Relaxed structures: C4H10F4GeS2

In C4H10F4GeS2, every Ge atom was replaced by Si, Sn or Pb. Each began in the structure of C4H10F4GeS2, and the atoms and the lattice relaxed within its symmetry.

C4H10F4GeS2 (P21/c), relaxed in HSE06+D3 (VASP):
{"group": "P2_1/c", "cell": {"a": 7.132, "b": 11.213, "c": 11.987, "beta": 116.68}, "sites": [["C", "4e", 0.098, 0.0745, 0.3098], ["C", "4e", 0.2194, 0.507, 0.7646], ["C", "4e", 0.2436, 0.5888, 0.425], ["C", "4e", 0.3994, 0.6141, 0.127], ["F", "4e", 0.0478, 0.1228, 0.5607], ["F", "4e", 0.0792, 0.1652, 0.9921], ["F", "4e", 0.3176, 0.1787, 0.7826], ["F", "4e", 0.4152, 0.2047, 0.5993], ["Ge", "4e", 0.2053, 0.2482, 0.6322], ["H", "4e", 0.0036, 0.5216, 0.1635], ["H", "4e", 0.1165, 0.5578, 0.6821], ["H", "4e", 0.1677, 0.5416, 0.4726], ["H", "4e", 0.2002, 0.1269, 0.3911], ["H", "4e", 0.3031, 0.5362, 0.084], ["H", "4e", 0.3045, 0.6814, 0.1432], ["H", "4e", 0.3089, 0.5252, 0.3831], ["H", "4e", 0.3125, 0.5715, 0.8363], ["H", "4e", 0.3679, 0.646, 0.4901], ["H", "4e", 0.4663, 0.6515, 0.0691], ["S", "4e", 0.0612, 0.6818, 0.3035], ["S", "4e", 0.3996, 0.0704, 0.2241]]}

C4H10F4GeS2 (P21/c), relaxed in rVV10 (our DFT code):
{"group": "P2_1/c", "cell": {"a": 7.094, "b": 11.165, "c": 11.905, "beta": 116.35}, "sites": [["C", "4e", 0.1005, 0.0734, 0.3117], ["C", "4e", 0.2194, 0.5097, 0.7635], ["C", "4e", 0.2472, 0.5883, 0.4267], ["C", "4e", 0.3921, 0.6128, 0.1257], ["F", "4e", 0.0502, 0.1174, 0.5575], ["F", "4e", 0.0768, 0.1652, 0.9847], ["F", "4e", 0.3282, 0.1737, 0.7842], ["F", "4e", 0.423, 0.2029, 0.5929], ["Ge", "4e", 0.2095, 0.247, 0.6301], ["H", "4e", 0.0016, 0.52, 0.1605], ["H", "4e", 0.114, 0.5598, 0.6796], ["H", "4e", 0.1678, 0.5438, 0.4753], ["H", "4e", 0.2057, 0.1261, 0.3933], ["H", "4e", 0.2944, 0.6798, 0.1423], ["H", "4e", 0.2972, 0.5336, 0.0816], ["H", "4e", 0.3092, 0.5217, 0.3839], ["H", "4e", 0.3129, 0.5754, 0.8352], ["H", "4e", 0.3745, 0.6458, 0.4911], ["H", "4e", 0.4631, 0.6521, 0.0692], ["S", "4e", 0.0643, 0.6841, 0.3019], ["S", "4e", 0.4062, 0.0671, 0.2216]]}

C4H10F4GeS2 (P21/c), relaxed in r2SCAN+D3(BJ) (our DFT code):
{"group": "P2_1/c", "cell": {"a": 7.021, "b": 11.16, "c": 11.836, "beta": 116.28}, "sites": [["C", "4e", 0.0928, 0.0783, 0.3102], ["C", "4e", 0.2152, 0.5058, 0.7655], ["C", "4e", 0.2453, 0.587, 0.4304], ["C", "4e", 0.3967, 0.6147, 0.1249], ["F", "4e", 0.0516, 0.1182, 0.5602], ["F", "4e", 0.081, 0.17, 0.9877], ["F", "4e", 0.3183, 0.1772, 0.784], ["F", "4e", 0.4226, 0.2023, 0.6], ["Ge", "4e", 0.2069, 0.2458, 0.6314], ["H", "4e", 0.0108, 0.5266, 0.1618], ["H", "4e", 0.1111, 0.5577, 0.6831], ["H", "4e", 0.1607, 0.5418, 0.4756], ["H", "4e", 0.1961, 0.1325, 0.3906], ["H", "4e", 0.2991, 0.6819, 0.141], ["H", "4e", 0.3009, 0.5361, 0.0812], ["H", "4e", 0.3089, 0.5695, 0.8391], ["H", "4e", 0.3093, 0.5217, 0.388], ["H", "4e", 0.3727, 0.6419, 0.4982], ["H", "4e", 0.4678, 0.6529, 0.068], ["S", "4e", 0.0695, 0.6849, 0.3073], ["S", "4e", 0.4013, 0.0702, 0.2232]]}

C4H10F4GeS2 (P21/c), relaxed in r2SCAN+rVV10+SOC (our DFT code):
{"group": "P2_1/c", "cell": {"a": 6.976, "b": 11.136, "c": 11.792, "beta": 116.18}, "sites": [["C", "4e", 0.0891, 0.0796, 0.3096], ["C", "4e", 0.2126, 0.5054, 0.7656], ["C", "4e", 0.2475, 0.5871, 0.4327], ["C", "4e", 0.3968, 0.6149, 0.1237], ["F", "4e", 0.0526, 0.1169, 0.5601], ["F", "4e", 0.082, 0.1712, 0.9867], ["F", "4e", 0.3175, 0.1767, 0.7847], ["F", "4e", 0.4257, 0.2017, 0.6012], ["Ge", "4e", 0.2072, 0.2452, 0.6315], ["H", "4e", 0.0159, 0.5281, 0.1623], ["H", "4e", 0.1083, 0.5578, 0.683], ["H", "4e", 0.1605, 0.5426, 0.4775], ["H", "4e", 0.1928, 0.1343, 0.3901], ["H", "4e", 0.2978, 0.6822, 0.1394], ["H", "4e", 0.3008, 0.5359, 0.0797], ["H", "4e", 0.3063, 0.5691, 0.8398], ["H", "4e", 0.3113, 0.521, 0.3901], ["H", "4e", 0.3764, 0.6416, 0.5011], ["H", "4e", 0.4696, 0.6532, 0.067], ["S", "4e", 0.0732, 0.686, 0.309], ["S", "4e", 0.4013, 0.0702, 0.2236]]}

C4H10F4GeS2 (P21/c), relaxed in LDA (CP2K):
{"group": "P2_1/c", "cell": {"a": 6.912, "b": 10.807, "c": 11.497, "beta": 116.3}, "sites": [["C", "4e", 0.1147, 0.072, 0.3145], ["C", "4e", 0.2295, 0.5116, 0.7605], ["C", "4e", 0.2367, 0.5879, 0.4256], ["C", "4e", 0.3834, 0.6155, 0.1298], ["F", "4e", 0.0554, 0.1144, 0.559], ["F", "4e", 0.0746, 0.1688, 0.981], ["F", "4e", 0.3393, 0.1717, 0.7842], ["F", "4e", 0.4218, 0.2012, 0.5872], ["Ge", "4e", 0.2128, 0.2462, 0.6297], ["H", "4e", 0.0124, 0.0168, 0.3464], ["H", "4e", 0.1174, 0.5629, 0.6736], ["H", "4e", 0.1551, 0.5421, 0.4765], ["H", "4e", 0.2259, 0.1256, 0.3994], ["H", "4e", 0.2824, 0.534, 0.0847], ["H", "4e", 0.2836, 0.6863, 0.1461], ["H", "4e", 0.2998, 0.5178, 0.3817], ["H", "4e", 0.3291, 0.5817, 0.8319], ["H", "4e", 0.3698, 0.6459, 0.4935], ["H", "4e", 0.4548, 0.6548, 0.0694], ["S", "4e", 0.0532, 0.6851, 0.2988], ["S", "4e", 0.4124, 0.0692, 0.2158]]}

C4H10F4SiS2 (P21/c), relaxed in rVV10 (our DFT code):
{"group": "P2_1/c", "cell": {"a": 7.049, "b": 11.128, "c": 11.877, "beta": 116.02}, "sites": [["C", "4e", 0.0938, 0.073, 0.3078], ["C", "4e", 0.2193, 0.5089, 0.7623], ["C", "4e", 0.2494, 0.5868, 0.431], ["C", "4e", 0.3952, 0.6169, 0.1259], ["F", "4e", 0.0542, 0.1253, 0.5595], ["F", "4e", 0.0908, 0.1704, 0.9987], ["F", "4e", 0.31, 0.1827, 0.7699], ["F", "4e", 0.4101, 0.2036, 0.5956], ["H", "4e", 0.0114, 0.5192, 0.1663], ["H", "4e", 0.1173, 0.5606, 0.6789], ["H", "4e", 0.1697, 0.5425, 0.4803], ["H", "4e", 0.1961, 0.1258, 0.39], ["H", "4e", 0.2958, 0.6841, 0.1415], ["H", "4e", 0.3005, 0.5374, 0.0816], ["H", "4e", 0.3118, 0.52, 0.3882], ["H", "4e", 0.3142, 0.5736, 0.8348], ["H", "4e", 0.3783, 0.6434, 0.4956], ["H", "4e", 0.4669, 0.6558, 0.069], ["S", "4e", 0.0664, 0.6841, 0.3077], ["S", "4e", 0.404, 0.073, 0.2206], ["Si", "4e", 0.2087, 0.242, 0.6257]]}

C4H10F4SiS2 (P21/c), relaxed in r2SCAN+D3(BJ) (our DFT code):
{"group": "P2_1/c", "cell": {"a": 6.99, "b": 11.143, "c": 11.8, "beta": 115.97}, "sites": [["C", "4e", 0.0904, 0.075, 0.3071], ["C", "4e", 0.2169, 0.5068, 0.7626], ["C", "4e", 0.246, 0.587, 0.4326], ["C", "4e", 0.3982, 0.6166, 0.1246], ["F", "4e", 0.0564, 0.1267, 0.5621], ["F", "4e", 0.0942, 0.1729, 0.001], ["F", "4e", 0.3069, 0.1851, 0.7713], ["F", "4e", 0.411, 0.204, 0.6005], ["H", "4e", 0.0162, 0.5225, 0.1673], ["H", "4e", 0.1145, 0.5576, 0.679], ["H", "4e", 0.1645, 0.5428, 0.4808], ["H", "4e", 0.1923, 0.1278, 0.3891], ["H", "4e", 0.2976, 0.6833, 0.1393], ["H", "4e", 0.3035, 0.5378, 0.08], ["H", "4e", 0.3097, 0.521, 0.3902], ["H", "4e", 0.31, 0.5716, 0.8349], ["H", "4e", 0.3747, 0.6425, 0.4983], ["H", "4e", 0.4707, 0.6552, 0.0681], ["S", "4e", 0.0666, 0.6838, 0.3096], ["S", "4e", 0.4019, 0.0745, 0.2222], ["Si", "4e", 0.2085, 0.2421, 0.6279]]}

C4H10F4SiS2 (P21/c), relaxed in r2SCAN+rVV10+SOC (our DFT code):
{"group": "P2_1/c", "cell": {"a": 6.944, "b": 11.125, "c": 11.754, "beta": 115.86}, "sites": [["C", "4e", 0.0867, 0.0754, 0.3069], ["C", "4e", 0.2145, 0.5069, 0.7627], ["C", "4e", 0.2482, 0.5873, 0.4345], ["C", "4e", 0.3984, 0.6162, 0.1225], ["F", "4e", 0.0573, 0.126, 0.5626], ["F", "4e", 0.0952, 0.1732, 0.0007], ["F", "4e", 0.3067, 0.1849, 0.7726], ["F", "4e", 0.414, 0.2039, 0.6022], ["H", "4e", 0.0215, 0.5229, 0.1678], ["H", "4e", 0.1119, 0.5578, 0.6785], ["H", "4e", 0.1646, 0.5424, 0.4818], ["H", "4e", 0.1888, 0.1282, 0.3894], ["H", "4e", 0.2966, 0.6832, 0.1368], ["H", "4e", 0.3036, 0.5371, 0.0777], ["H", "4e", 0.3073, 0.572, 0.8354], ["H", "4e", 0.3142, 0.5215, 0.3924], ["H", "4e", 0.3766, 0.643, 0.5015], ["H", "4e", 0.4727, 0.6549, 0.0663], ["S", "4e", 0.0696, 0.6844, 0.3107], ["S", "4e", 0.4022, 0.0742, 0.2232], ["Si", "4e", 0.209, 0.2421, 0.6287]]}

C4H10F4SiS2 (P21/c), relaxed in LDA (CP2K):
{"group": "P2_1/c", "cell": {"a": 6.811, "b": 10.795, "c": 11.469, "beta": 115.89}, "sites": [["C", "4e", 0.0974, 0.0733, 0.309], ["C", "4e", 0.2212, 0.5103, 0.7599], ["C", "4e", 0.2445, 0.5889, 0.434], ["C", "4e", 0.3902, 0.6174, 0.1256], ["F", "4e", 0.0596, 0.1215, 0.5614], ["F", "4e", 0.09, 0.1731, 0.9936], ["F", "4e", 0.3203, 0.18, 0.7744], ["F", "4e", 0.4167, 0.203, 0.5952], ["H", "4e", 0.0128, 0.5191, 0.1633], ["H", "4e", 0.1125, 0.5626, 0.6729], ["H", "4e", 0.1595, 0.5411, 0.4828], ["H", "4e", 0.205, 0.1267, 0.3951], ["H", "4e", 0.2841, 0.6869, 0.1395], ["H", "4e", 0.2919, 0.5353, 0.0791], ["H", "4e", 0.3138, 0.5208, 0.3908], ["H", "4e", 0.3193, 0.5798, 0.8326], ["H", "4e", 0.3768, 0.6465, 0.5039], ["H", "4e", 0.4664, 0.6577, 0.0673], ["S", "4e", 0.0612, 0.6869, 0.3077], ["S", "4e", 0.4083, 0.0736, 0.218], ["Si", "4e", 0.2118, 0.2432, 0.6282]]}

C4H10F4SnS2 (P21/c), relaxed in rVV10 (our DFT code):
{"group": "P2_1/c", "cell": {"a": 7.137, "b": 11.547, "c": 12.06, "beta": 116.44}, "sites": [["C", "4e", 0.1, 0.0714, 0.3148], ["C", "4e", 0.2155, 0.5114, 0.7677], ["C", "4e", 0.2491, 0.5827, 0.4229], ["C", "4e", 0.3921, 0.6047, 0.1219], ["F", "4e", 0.0457, 0.1103, 0.556], ["F", "4e", 0.0608, 0.161, 0.9719], ["F", "4e", 0.345, 0.1737, 0.7984], ["F", "4e", 0.4418, 0.2032, 0.5889], ["H", "4e", 0.0033, 0.0205, 0.3466], ["H", "4e", 0.1099, 0.5594, 0.6846], ["H", "4e", 0.1672, 0.5431, 0.4711], ["H", "4e", 0.2066, 0.1245, 0.3929], ["H", "4e", 0.2937, 0.6675, 0.1398], ["H", "4e", 0.2982, 0.5289, 0.0751], ["H", "4e", 0.3047, 0.5755, 0.8392], ["H", "4e", 0.3076, 0.5155, 0.3819], ["H", "4e", 0.3775, 0.6378, 0.486], ["H", "4e", 0.4639, 0.6462, 0.0686], ["S", "4e", 0.0732, 0.6764, 0.2977], ["S", "4e", 0.4093, 0.0563, 0.2277], ["Sn", "4e", 0.2119, 0.2492, 0.1316]]}

C4H10F4SnS2 (P21/c), relaxed in r2SCAN+D3(BJ) (our DFT code):
{"group": "P2_1/c", "cell": {"a": 7.108, "b": 11.458, "c": 12.056, "beta": 116.72}, "sites": [["C", "4e", 0.0929, 0.0766, 0.3149], ["C", "4e", 0.2085, 0.5088, 0.7711], ["C", "4e", 0.2507, 0.5818, 0.4233], ["C", "4e", 0.3988, 0.6047, 0.1217], ["F", "4e", 0.043, 0.1117, 0.5569], ["F", "4e", 0.0606, 0.1619, 0.9759], ["F", "4e", 0.3325, 0.177, 0.7976], ["F", "4e", 0.4372, 0.2039, 0.5956], ["H", "4e", 0.0036, 0.5279, 0.1519], ["H", "4e", 0.1026, 0.5587, 0.6898], ["H", "4e", 0.1674, 0.5406, 0.4692], ["H", "4e", 0.1995, 0.1317, 0.391], ["H", "4e", 0.2977, 0.5714, 0.8441], ["H", "4e", 0.3004, 0.667, 0.1398], ["H", "4e", 0.3052, 0.5288, 0.0748], ["H", "4e", 0.3093, 0.5159, 0.3815], ["H", "4e", 0.3797, 0.6352, 0.4887], ["H", "4e", 0.4684, 0.6471, 0.0682], ["S", "4e", 0.0786, 0.6782, 0.3013], ["S", "4e", 0.4001, 0.0569, 0.2297], ["Sn", "4e", 0.2063, 0.2492, 0.1326]]}

C4H10F4SnS2 (P21/c), relaxed in r2SCAN+rVV10+SOC (our DFT code):
{"group": "P2_1/c", "cell": {"a": 7.074, "b": 11.422, "c": 12.024, "beta": 116.71}, "sites": [["C", "4e", 0.0913, 0.0777, 0.3154], ["C", "4e", 0.2066, 0.5089, 0.7718], ["C", "4e", 0.2525, 0.5817, 0.4242], ["C", "4e", 0.3981, 0.6043, 0.1215], ["F", "4e", 0.0439, 0.1109, 0.5572], ["F", "4e", 0.0593, 0.1625, 0.9747], ["F", "4e", 0.333, 0.1772, 0.7983], ["F", "4e", 0.4389, 0.2042, 0.596], ["H", "4e", 0.0057, 0.5295, 0.1509], ["H", "4e", 0.0996, 0.5594, 0.6906], ["H", "4e", 0.1677, 0.5405, 0.4698], ["H", "4e", 0.1989, 0.1335, 0.3912], ["H", "4e", 0.2963, 0.5714, 0.8456], ["H", "4e", 0.2998, 0.6672, 0.1398], ["H", "4e", 0.3035, 0.5281, 0.0745], ["H", "4e", 0.3111, 0.5153, 0.382], ["H", "4e", 0.3826, 0.6348, 0.4902], ["H", "4e", 0.4683, 0.6466, 0.0678], ["S", "4e", 0.081, 0.6791, 0.302], ["S", "4e", 0.3994, 0.0559, 0.2297], ["Sn", "4e", 0.2063, 0.249, 0.1327]]}

C4H10F4SnS2 (P21/c), relaxed in LDA (CP2K):
{"group": "P2_1/c", "cell": {"a": 6.957, "b": 11.153, "c": 11.669, "beta": 116.58}, "sites": [["C", "4e", 0.1138, 0.07, 0.3191], ["C", "4e", 0.2258, 0.5136, 0.7674], ["C", "4e", 0.2413, 0.5805, 0.4206], ["C", "4e", 0.3835, 0.6085, 0.1239], ["F", "4e", 0.0524, 0.1066, 0.5572], ["F", "4e", 0.0543, 0.1631, 0.9689], ["F", "4e", 0.3541, 0.171, 0.7997], ["F", "4e", 0.4406, 0.2039, 0.5844], ["H", "4e", 0.0179, 0.0174, 0.3556], ["H", "4e", 0.1136, 0.5632, 0.6812], ["H", "4e", 0.1584, 0.5406, 0.4721], ["H", "4e", 0.2264, 0.1251, 0.4], ["H", "4e", 0.2817, 0.5311, 0.0753], ["H", "4e", 0.2841, 0.6753, 0.1423], ["H", "4e", 0.298, 0.5088, 0.3778], ["H", "4e", 0.321, 0.5821, 0.839], ["H", "4e", 0.3774, 0.6358, 0.4863], ["H", "4e", 0.4562, 0.6509, 0.0674], ["S", "4e", 0.0649, 0.6763, 0.294], ["S", "4e", 0.4161, 0.0575, 0.2246], ["Sn", "4e", 0.2137, 0.2491, 0.1322]]}

C4H10F4PbS2 (P21/c), relaxed in rVV10 (our DFT code):
{"group": "P2_1/c", "cell": {"a": 7.132, "b": 11.689, "c": 12.144, "beta": 116.38}, "sites": [["C", "4e", 0.0988, 0.0709, 0.3149], ["C", "4e", 0.2148, 0.5119, 0.7686], ["C", "4e", 0.2493, 0.5784, 0.4216], ["C", "4e", 0.3917, 0.6017, 0.1206], ["F", "4e", 0.0455, 0.1033, 0.5552], ["F", "4e", 0.0471, 0.1618, 0.9591], ["F", "4e", 0.3612, 0.1662, 0.8057], ["F", "4e", 0.4534, 0.1997, 0.5829], ["H", "4e", 0.006, 0.0193, 0.3486], ["H", "4e", 0.1098, 0.5598, 0.6861], ["H", "4e", 0.1636, 0.5451, 0.4702], ["H", "4e", 0.205, 0.1245, 0.3915], ["H", "4e", 0.2941, 0.6641, 0.1388], ["H", "4e", 0.2958, 0.5278, 0.0727], ["H", "4e", 0.301, 0.5074, 0.3823], ["H", "4e", 0.3017, 0.575, 0.8407], ["H", "4e", 0.3817, 0.6311, 0.4834], ["H", "4e", 0.466, 0.6428, 0.0689], ["Pb", "4e", 0.2149, 0.2478, 0.132], ["S", "4e", 0.082, 0.6719, 0.296], ["S", "4e", 0.4142, 0.0501, 0.2311]]}

C4H10F4PbS2 (P21/c), relaxed in r2SCAN+D3(BJ) (our DFT code):
{"group": "P2_1/c", "cell": {"a": 7.111, "b": 11.597, "c": 12.104, "beta": 116.67}, "sites": [["C", "4e", 0.096, 0.0742, 0.3152], ["C", "4e", 0.2112, 0.51, 0.7703], ["C", "4e", 0.2487, 0.5788, 0.4215], ["C", "4e", 0.3954, 0.6016, 0.12], ["F", "4e", 0.0452, 0.1059, 0.556], ["F", "4e", 0.0505, 0.1617, 0.9642], ["F", "4e", 0.3485, 0.1711, 0.8061], ["F", "4e", 0.4489, 0.2001, 0.5902], ["H", "4e", 0.0032, 0.0239, 0.3494], ["H", "4e", 0.1054, 0.5584, 0.6885], ["H", "4e", 0.1635, 0.5443, 0.4693], ["H", "4e", 0.2024, 0.1287, 0.391], ["H", "4e", 0.2972, 0.6636, 0.1377], ["H", "4e", 0.2978, 0.5727, 0.8428], ["H", "4e", 0.3, 0.5087, 0.3813], ["H", "4e", 0.3005, 0.5272, 0.0724], ["H", "4e", 0.3817, 0.6305, 0.4844], ["H", "4e", 0.4678, 0.6433, 0.0681], ["Pb", "4e", 0.2111, 0.2472, 0.1338], ["S", "4e", 0.0826, 0.6736, 0.2979], ["S", "4e", 0.4084, 0.0515, 0.2323]]}

C4H10F4PbS2 (P21/c), relaxed in r2SCAN+rVV10+SOC (our DFT code):
{"group": "P2_1/c", "cell": {"a": 7.074, "b": 11.5, "c": 12.107, "beta": 116.79}, "sites": [["C", "4e", 0.089, 0.0789, 0.3163], ["C", "4e", 0.2028, 0.5092, 0.7737], ["C", "4e", 0.2545, 0.5791, 0.4224], ["C", "4e", 0.3992, 0.6008, 0.1197], ["F", "4e", 0.0429, 0.1049, 0.5563], ["F", "4e", 0.0468, 0.1622, 0.9629], ["F", "4e", 0.3433, 0.1713, 0.8067], ["F", "4e", 0.4481, 0.2, 0.5924], ["H", "4e", 0.0042, 0.5306, 0.1476], ["H", "4e", 0.0952, 0.5596, 0.6932], ["H", "4e", 0.1673, 0.5444, 0.4694], ["H", "4e", 0.1969, 0.1357, 0.3902], ["H", "4e", 0.2897, 0.5709, 0.8482], ["H", "4e", 0.3013, 0.663, 0.1386], ["H", "4e", 0.3032, 0.526, 0.0714], ["H", "4e", 0.3041, 0.5082, 0.3811], ["H", "4e", 0.3899, 0.6299, 0.4865], ["H", "4e", 0.4715, 0.6437, 0.0679], ["Pb", "4e", 0.2076, 0.2464, 0.134], ["S", "4e", 0.0905, 0.677, 0.3001], ["S", "4e", 0.4015, 0.0486, 0.2334]]}

C4H10F4PbS2 (P21/c), relaxed in LDA (CP2K):
{"group": "P2_1/c", "cell": {"a": 6.923, "b": 11.331, "c": 11.623, "beta": 116.41}, "sites": [["C", "4e", 0.1182, 0.0673, 0.3167], ["C", "4e", 0.2348, 0.5759, 0.424], ["C", "4e", 0.2355, 0.5124, 0.7647], ["C", "4e", 0.3774, 0.6119, 0.1225], ["F", "4e", 0.0414, 0.1723, 0.9535], ["F", "4e", 0.0601, 0.0972, 0.5598], ["F", "4e", 0.3737, 0.1624, 0.8065], ["F", "4e", 0.4536, 0.2, 0.5776], ["H", "4e", 0.0244, 0.0119, 0.3527], ["H", "4e", 0.1261, 0.5624, 0.678], ["H", "4e", 0.1455, 0.5428, 0.4751], ["H", "4e", 0.228, 0.1217, 0.3987], ["H", "4e", 0.2709, 0.5369, 0.0739], ["H", "4e", 0.2803, 0.6802, 0.14], ["H", "4e", 0.2872, 0.5008, 0.3838], ["H", "4e", 0.3318, 0.5796, 0.8372], ["H", "4e", 0.374, 0.6288, 0.4901], ["H", "4e", 0.4549, 0.6504, 0.0666], ["Pb", "4e", 0.2188, 0.2496, 0.6322], ["S", "4e", 0.0686, 0.6701, 0.2942], ["S", "4e", 0.4296, 0.0584, 0.2255]]}

C4H10F4SiS2 (P21/c), held on the lattice of C4H10F4GeS2, relaxed in HSE06+D3 (VASP):
{"group": "P2_1/c", "cell": {"a": 7.152, "b": 11.187, "c": 11.995, "beta": 116.72}, "sites": [["C", "4e", 0.0979, 0.073, 0.3085], ["C", "4e", 0.2216, 0.5072, 0.7642], ["C", "4e", 0.2415, 0.5876, 0.4255], ["C", "4e", 0.4018, 0.6161, 0.1269], ["F", "4e", 0.0525, 0.1309, 0.5638], ["F", "4e", 0.0896, 0.1684, 0.0053], ["F", "4e", 0.3054, 0.1864, 0.7711], ["F", "4e", 0.4008, 0.2071, 0.6011], ["H", "4e", 0.0048, 0.5199, 0.166], ["H", "4e", 0.12, 0.5583, 0.6815], ["H", "4e", 0.1681, 0.5407, 0.4747], ["H", "4e", 0.199, 0.1252, 0.3903], ["H", "4e", 0.3043, 0.6824, 0.1422], ["H", "4e", 0.3058, 0.5236, 0.3835], ["H", "4e", 0.3077, 0.5377, 0.083], ["H", "4e", 0.3151, 0.5719, 0.8355], ["H", "4e", 0.3667, 0.6446, 0.4902], ["H", "4e", 0.4678, 0.655, 0.0693], ["S", "4e", 0.0576, 0.681, 0.3053], ["S", "4e", 0.3977, 0.0743, 0.2237], ["Si", "4e", 0.2048, 0.2452, 0.6298]]}

C4H10F4SiS2 (P21/c), held on the lattice of C4H10F4GeS2, relaxed in r2SCAN+D3(BJ) (our DFT code):
{"group": "P2_1/c", "cell": {"a": 7.038, "b": 11.154, "c": 11.847, "beta": 116.32}, "sites": [["C", "4e", 0.0942, 0.0746, 0.3081], ["C", "4e", 0.2188, 0.5071, 0.763], ["C", "4e", 0.2442, 0.587, 0.4309], ["C", "4e", 0.3971, 0.6157, 0.125], ["F", "4e", 0.0571, 0.1271, 0.563], ["F", "4e", 0.0924, 0.1723, 0.0018], ["F", "4e", 0.3087, 0.1858, 0.7714], ["F", "4e", 0.4089, 0.205, 0.6003], ["H", "4e", 0.0112, 0.522, 0.1662], ["H", "4e", 0.1157, 0.5578, 0.6794], ["H", "4e", 0.1646, 0.5421, 0.4791], ["H", "4e", 0.1968, 0.127, 0.3901], ["H", "4e", 0.2976, 0.6823, 0.14], ["H", "4e", 0.3026, 0.5368, 0.0808], ["H", "4e", 0.3081, 0.5217, 0.3885], ["H", "4e", 0.3122, 0.5721, 0.8349], ["H", "4e", 0.3719, 0.643, 0.4967], ["H", "4e", 0.4676, 0.6544, 0.0682], ["S", "4e", 0.0635, 0.6835, 0.3083], ["S", "4e", 0.4017, 0.0738, 0.2222], ["Si", "4e", 0.2085, 0.2425, 0.6282]]}

C4H10F4SiS2 (P21/c), held on the lattice of C4H10F4GeS2, relaxed in r2SCAN+rVV10+SOC (our DFT code):
{"group": "P2_1/c", "cell": {"a": 6.982, "b": 11.135, "c": 11.805, "beta": 116.3}, "sites": [["C", "4e", 0.0901, 0.0757, 0.3075], ["C", "4e", 0.216, 0.5067, 0.7629], ["C", "4e", 0.2473, 0.5873, 0.4337], ["C", "4e", 0.3965, 0.6159, 0.1231], ["F", "4e", 0.0583, 0.1257, 0.5632], ["F", "4e", 0.0936, 0.1737, 0.0008], ["F", "4e", 0.3091, 0.1854, 0.7727], ["F", "4e", 0.4132, 0.2043, 0.6021], ["H", "4e", 0.0173, 0.5235, 0.1672], ["H", "4e", 0.1123, 0.5576, 0.679], ["H", "4e", 0.1647, 0.542, 0.4806], ["H", "4e", 0.1933, 0.1285, 0.3898], ["H", "4e", 0.2953, 0.6827, 0.1376], ["H", "4e", 0.3017, 0.5367, 0.0785], ["H", "4e", 0.3094, 0.5718, 0.8356], ["H", "4e", 0.3127, 0.5218, 0.3916], ["H", "4e", 0.3757, 0.643, 0.5009], ["H", "4e", 0.469, 0.6546, 0.0667], ["S", "4e", 0.0674, 0.6846, 0.3101], ["S", "4e", 0.402, 0.0739, 0.2228], ["Si", "4e", 0.2096, 0.2419, 0.6287]]}

C4H10F4SiS2 (P21/c), held on the lattice of C4H10F4GeS2, relaxed in LDA (CP2K):
{"group": "P2_1/c", "cell": {"a": 6.912, "b": 10.813, "c": 11.49, "beta": 116.35}, "sites": [["C", "4e", 0.106, 0.0719, 0.3121], ["C", "4e", 0.2258, 0.5113, 0.7614], ["C", "4e", 0.2393, 0.5887, 0.4295], ["C", "4e", 0.3889, 0.6163, 0.1264], ["F", "4e", 0.0598, 0.1231, 0.562], ["F", "4e", 0.0871, 0.1715, 0.9946], ["F", "4e", 0.3225, 0.1812, 0.7753], ["F", "4e", 0.4118, 0.2046, 0.5946], ["H", "4e", 0.0011, 0.5175, 0.1593], ["H", "4e", 0.1163, 0.5632, 0.6744], ["H", "4e", 0.1587, 0.5394, 0.4789], ["H", "4e", 0.2143, 0.125, 0.3983], ["H", "4e", 0.2855, 0.6855, 0.1414], ["H", "4e", 0.2909, 0.5343, 0.0804], ["H", "4e", 0.3084, 0.5221, 0.3857], ["H", "4e", 0.3244, 0.5809, 0.8335], ["H", "4e", 0.3693, 0.647, 0.4994], ["H", "4e", 0.4608, 0.657, 0.067], ["S", "4e", 0.0534, 0.6857, 0.3038], ["S", "4e", 0.4072, 0.0728, 0.2177], ["Si", "4e", 0.2115, 0.2445, 0.6289]]}
